Trigonal SnMo3S2Te6 from first principles

This crystal was built from WMo3S2Te6 (P3m1; itself made from MoTe2 by substitution) by replacing W by Sn.

Structure relaxed by rev-vdW-DF2 in the program Quantum ESPRESSO.

Computing times, on virtual CPUs of a shared server
Method | k-points | One run
rev-vdW-DF2 (Quantum ESPRESSO) | 11×11×1 | 6.7 min on 8 CPUs
rSCAN (VASP) | 11×11×1 | not given
One run is the wall time to compute the 12-atom cell from scratch, at fixed geometry with those k-points, plus any analysis of its bands, orbitals and charges, which differs between methods.

A machine-learned potential finds that this structure, once disturbed, distorts and gains at least 32 meV per atom. The density of states is a broadened average over interpolated bands, and can be 20% or more from the value at the Fermi level itself. The formation energy's elemental references include the S8 molecule.

The crystal is trigonal, P3m1 (No. 156), with a = 3.507 Å, c = 28.117 Å. Its sites are S 1a (0, 0, 0.3049), 1b (1/3, 2/3, 0.5694); Mo 1a (0, 0, 0.1265), 1a (0, 0, 0.6201), 1b (1/3, 2/3, 0.8740); Te 1b (1/3, 2/3, 0.0616), 1b (1/3, 2/3, 0.1915), 1a (0, 0, 0.4556), 1a (0, 0, 0.8092), 1b (1/3, 2/3, 0.6861), 1a (0, 0, 0.9391); Sn 1b (1/3, 2/3, 0.3618).

Property | rev-vdW-DF2
Formation energy (eV/atom) | −0.272
Volume per atom (Å³) | 24.95
Density of states within 0.4 eV of E_F (states/eV per atom) | 0.30

It has no band gap in rev-vdW-DF2, and the states at the Fermi level are mainly Te p and Mo d.